Relaxed structures from a DFT study of Ge on Se's site in As2Se3 (C2/m)

They can include metastable forms and reference structures, such as a clean host or a free molecule. Learned potentials proposed many of the starting structures, and made any amorphous part.

A periodic cell (20 As, 1 Ge and 29 Se atoms, charge -2), relaxed in DD-RSH-CAM:
50
Lattice="-0.8078 0 9.4708 6.8407 -9.333 0.0162 6.8407 9.333 0.0162" pbc="T T T"
Se 4.956 -5.614 0.25
Se 11.805 -0.002 0.318
Se 4.959 5.614 0.259
Se 5.013 -1.875 0.369
Se 5.023 1.867 0.372
As 9.465 -3.741 1.187
As 9.461 3.754 1.17
As 9.534 0.006 1.352
As 2.881 -1.778 1.605
As 2.888 1.781 1.602
Se 7.084 -3.773 2.73
Se 7.08 3.767 2.733
Se 7.118 -7.474 2.831
Se 7.055 -0.004 2.761
Se 7.107 7.462 2.842
Se 3.486 -3.77 3.194
Se 10.274 -1.852 3.173
Se 10.273 1.847 3.163
Se 3.485 3.764 3.205
Ge 3.465 0 3.369
As 8.064 -5.606 4.107
As 8.075 -1.889 4.071
As 8.077 1.883 4.064
As 8.07 5.597 4.107
As 1.117 -0.007 4.302
As 4.667 -1.673 5.182
As 4.673 1.763 5.235
As 11.775 -0.008 5.447
As 4.891 5.583 5.442
As 4.925 -5.58 5.459
Se 9.48 -0.006 6.242
Se 9.461 -3.723 6.269
Se 2.529 -1.834 6.251
Se 2.514 1.843 6.272
Se 9.48 3.711 6.261
Se 5.769 0.023 6.554
Se 5.81 -3.784 6.707
Se 5.798 3.76 6.684
Se 5.813 -7.521 6.837
Se 5.81 7.49 6.828
As 3.308 -3.751 8.139
As 10.151 -1.858 8.146
As 10.155 1.851 8.138
As 3.291 3.744 8.163
As 3.293 -0.002 8.302
Se 7.884 -5.537 9.129
Se 7.846 -1.842 9.134
Se 7.847 1.824 9.129
Se 7.881 5.525 9.102
Se 1.104 0.001 9.312

A periodic cell (20 As and 30 Se atoms), relaxed in HSE06:
50
Lattice="-0.8078 0 9.4708 6.8407 -9.333 0.0162 6.8407 9.333 0.0162" pbc="T T T"
Se 4.995 -5.576 0.3
Se 4.988 -1.853 0.275
Se 11.844 -0.002 0.349
Se 4.988 1.858 0.274
Se 4.992 5.571 0.289
As 9.534 -3.73 1.314
As 2.709 -1.868 1.329
As 2.696 1.871 1.314
As 9.546 3.732 1.308
As 9.576 0.004 1.367
Se 7.107 -3.733 2.737
Se 7.084 0.001 2.72
Se 7.085 3.732 2.728
Se 7.12 -7.47 2.772
Se 7.122 7.466 2.763
Se 3.459 -3.746 3.179
Se 10.282 -1.85 3.209
Se 3.47 -0.004 3.178
Se 10.28 1.851 3.208
Se 3.471 3.74 3.188
As 8.098 -5.603 4.089
As 8.047 -1.863 4.061
As 1.27 0 4.081
As 8.043 1.868 4.053
As 8.08 5.595 4.076
As 4.846 -5.605 5.443
As 4.819 -1.868 5.43
As 4.811 1.86 5.423
As 4.837 5.605 5.437
As 11.675 0 5.457
Se 9.447 -3.71 6.297
Se 2.584 -1.878 6.265
Se 9.45 0.005 6.324
Se 2.577 1.875 6.252
Se 9.459 3.718 6.307
Se 5.818 -7.468 6.763
Se 5.79 -3.732 6.782
Se 5.773 -0.001 6.776
Se 5.765 3.728 6.78
Se 5.808 7.468 6.767
As 3.323 -3.738 8.167
As 10.171 -1.861 8.206
As 3.305 -0.004 8.181
As 10.172 1.858 8.198
As 3.314 3.737 8.169
Se 7.868 -5.601 9.222
Se 7.893 -1.873 9.196
Se 1.022 0.001 9.216
Se 7.898 1.865 9.188
Se 7.886 5.597 9.206

A periodic cell (20 As, 1 Ge and 29 Se atoms, charge -2), relaxed in HSE06:
50
Lattice="-0.8078 0 9.4708 6.8407 -9.333 0.0162 6.8407 9.333 0.0162" pbc="T T T"
Se 4.927 -5.592 0.216
Se 4.93 5.587 0.269
Se 4.94 -1.881 0.392
Se 11.84 -0.027 0.355
Se 5 1.851 0.422
As 9.418 3.768 1.061
As 9.412 -3.706 1.184
As 9.599 0.04 1.387
As 2.782 -1.807 1.625
As 2.872 1.834 1.676
Se 7.073 -3.758 2.72
Se 7.042 -0.011 2.7
Se 7.044 3.732 2.737
Se 7.148 -7.478 2.913
Se 7.091 7.423 2.967
Se 3.472 -3.818 3.131
Se 10.247 1.845 3.116
Se 10.237 -1.852 3.184
Se 3.476 3.788 3.198
Ge 3.399 -0.034 3.314
As 8.007 -1.889 4.039
As 8.02 1.863 4.005
As 8.119 5.559 4.142
As 8.081 -5.626 4.161
As 1.181 -0.043 4.433
As 4.686 -1.455 5.011
As 4.706 1.955 5.31
As 5.07 -5.587 5.492
As 11.829 -0.036 5.471
As 4.891 5.617 5.456
Se 2.594 -1.846 6.104
Se 9.536 -0.021 6.247
Se 2.484 1.89 6.2
Se 9.594 3.668 6.244
Se 9.48 -3.721 6.29
Se 5.76 0.123 6.499
Se 5.788 3.743 6.705
Se 5.871 -3.853 6.782
Se 5.848 7.448 6.844
Se 5.872 -7.584 6.864
As 3.334 -3.788 8.053
As 10.177 1.827 8.099
As 10.137 -1.843 8.181
As 3.214 3.78 8.207
As 3.26 -0.006 8.441
Se 7.859 5.492 8.973
Se 7.847 -1.859 9.101
Se 7.876 1.786 9.065
Se 7.844 -5.553 9.172
Se 1.056 0.007 9.344

A periodic cell (20 As, 1 Ge and 29 Se atoms, charge -2), relaxed in DD-RSH-CAM:
50
Lattice="-0.8078 0 9.4708 6.8407 -9.333 0.0162 6.8407 9.333 0.0162" pbc="T T T"
Se 4.925 -5.591 0.213
Se 4.932 5.588 0.263
Se 4.954 -1.872 0.381
Se 11.83 -0.028 0.35
Se 5.003 1.846 0.415
As 9.408 3.775 1.084
As 9.401 -3.704 1.21
As 9.581 0.039 1.384
As 2.779 -1.803 1.617
As 2.846 1.839 1.654
Se 7.077 -3.761 2.714
Se 7.04 -0.008 2.703
Se 7.047 3.742 2.733
Se 7.158 -7.475 2.905
Se 7.111 7.424 2.947
Se 3.482 -3.819 3.126
Se 10.25 1.849 3.128
Se 10.243 -1.851 3.196
Se 3.483 3.787 3.199
Ge 3.42 -0.021 3.317
As 8.009 -1.889 4.044
As 8.023 1.87 4.01
As 8.126 5.565 4.146
As 8.087 -5.628 4.171
As 1.187 -0.045 4.444
As 4.705 -1.482 5.023
As 4.702 1.946 5.298
As 5.075 -5.586 5.494
As 11.836 -0.041 5.467
As 4.881 5.611 5.452
Se 2.589 -1.853 6.085
Se 9.528 -0.023 6.236
Se 2.465 1.89 6.187
Se 9.593 3.667 6.235
Se 9.465 -3.722 6.279
Se 5.762 0.118 6.513
Se 5.781 3.73 6.71
Se 5.875 -3.839 6.787
Se 5.847 7.441 6.841
Se 5.873 -7.583 6.866
As 3.343 -3.79 8.07
As 10.169 1.818 8.096
As 10.138 -1.844 8.176
As 3.217 3.783 8.217
As 3.268 -0.002 8.432
Se 7.854 5.493 8.98
Se 7.842 -1.854 9.114
Se 7.867 1.783 9.07
Se 7.835 -5.545 9.174
Se 1.055 0.011 9.346
